Relaxed structures: Sc3AlN4

In Sc3AlN4, one Al atom in 4 was replaced by Si, In or Pb. All runs used one cell of 32 atoms, in which the atoms and the lattice relaxed.

Si substituting for Al in Sc3AlN4 (I4/mmm), 1 in 4, relaxed in r2SCAN (VASP):
{"group": "Imm2", "cell": {"a": 6.332, "b": 17.292, "c": 6.353}, "sites": [["Al", "2a", 0, 0, 0.0282], ["Al", "4d", 0, 0.2502, 0.52], ["N", "4c", 0.2306, 0.5, 0.2317], ["N", "4c", 0.2307, 0, 0.2255], ["N", "4d", 0, 0.1191, 0.9934], ["N", "4d", 0, 0.131, 0.498], ["N", "4d", 0, 0.3686, 0.4996], ["N", "4d", 0, 0.3934, 0.9989], ["N", "8e", 0.2423, 0.2503, 0.7389], ["Sc", "2a", 0, 0, 0.493], ["Sc", "2b", 0, 0.5, 0.5147], ["Sc", "4d", 0, 0.2486, 0.0015], ["Sc", "8e", 0.2483, 0.1257, 0.7518], ["Sc", "8e", 0.2496, 0.124, 0.2496], ["Si", "2b", 0, 0.5, 0.067]]}

Si substituting for Al in Sc3AlN4 (I4/mmm), 1 in 4, relaxed in PBEsol (VASP):
{"group": "Imm2", "cell": {"a": 6.267, "b": 17.253, "c": 6.277}, "sites": [["Al", "2a", 0, 0, 0.0243], ["Al", "4d", 0, 0.25, 0.5018], ["N", "4c", 0.2316, 0.5, 0.2325], ["N", "4c", 0.2343, 0, 0.2312], ["N", "4d", 0, 0.1194, 0.9946], ["N", "4d", 0, 0.1302, 0.4995], ["N", "4d", 0, 0.3695, 0.5009], ["N", "4d", 0, 0.3912, 0.9995], ["N", "8e", 0.2497, 0.2502, 0.7476], ["Sc", "2a", 0, 0, 0.4944], ["Sc", "2b", 0, 0.5, 0.5122], ["Sc", "4d", 0, 0.2492, 0.0003], ["Sc", "8e", 0.2482, 0.1256, 0.7513], ["Sc", "8e", 0.2499, 0.1242, 0.2494], ["Si", "2b", 0, 0.5, 0.0567]]}

In substituting for Al in Sc3AlN4 (I4/mmm), 1 in 4, relaxed in r2SCAN (VASP):
{"group": "I4/mmm", "cell": {"a": 6.312, "c": 17.698}, "sites": [["Al", "2b", 0, 0, 0.5], ["Al", "4d", 0, 0.5, 0.25], ["In", "2a", 0, 0, 0], ["N", "4e", 0, 0, 0.127], ["N", "4e", 0, 0, 0.3772], ["N", "8f", 0.25, 0.25, 0.25], ["N", "8g", 0, 0.5, 0.1308], ["N", "8h", 0.2366, 0.2366, 0.5], ["Sc", "4c", 0, 0.5, 0], ["Sc", "4e", 0, 0, 0.2501], ["Sc", "16m", 0.2482, 0.2482, 0.3734]]}

In substituting for Al in Sc3AlN4 (I4/mmm), 1 in 4, relaxed in PBEsol (VASP):
{"group": "I4/mmm", "cell": {"a": 6.27, "c": 17.609}, "sites": [["Al", "2b", 0, 0, 0.5], ["Al", "4d", 0, 0.5, 0.25], ["In", "2a", 0, 0, 0], ["N", "4e", 0, 0, 0.1277], ["N", "4e", 0, 0, 0.3765], ["N", "8f", 0.25, 0.25, 0.25], ["N", "8g", 0, 0.5, 0.1297], ["N", "8h", 0.2365, 0.2365, 0.5], ["Sc", "4c", 0, 0.5, 0], ["Sc", "4e", 0, 0, 0.2503], ["Sc", "16m", 0.2484, 0.2484, 0.3736]]}

Pb substituting for Al in Sc3AlN4 (I4/mmm), 1 in 4, relaxed in r2SCAN (VASP):
{"group": "I4/mmm", "cell": {"a": 6.333, "c": 17.884}, "sites": [["Al", "2b", 0, 0, 0.5], ["Al", "4d", 0, 0.5, 0.25], ["N", "4e", 0, 0, 0.1317], ["N", "4e", 0, 0, 0.3751], ["N", "8f", 0.25, 0.25, 0.25], ["N", "8g", 0, 0.5, 0.1307], ["N", "8h", 0.2304, 0.2304, 0.5], ["Pb", "2a", 0, 0, 0], ["Sc", "4c", 0, 0.5, 0], ["Sc", "4e", 0, 0, 0.251], ["Sc", "16m", 0.2475, 0.2475, 0.372]]}

Pb substituting for Al in Sc3AlN4 (I4/mmm), 1 in 4, relaxed in PBEsol (VASP):
{"group": "I4/mmm", "cell": {"a": 6.29, "c": 17.739}, "sites": [["Al", "2b", 0, 0, 0.5], ["Al", "4d", 0, 0.5, 0.25], ["N", "4e", 0, 0, 0.1309], ["N", "4e", 0, 0, 0.3754], ["N", "8f", 0.25, 0.25, 0.25], ["N", "8g", 0, 0.5, 0.1299], ["N", "8h", 0.2323, 0.2323, 0.5], ["Pb", "2a", 0, 0, 0], ["Sc", "4c", 0, 0.5, 0], ["Sc", "4e", 0, 0, 0.2511], ["Sc", "16m", 0.2475, 0.2475, 0.3723]]}
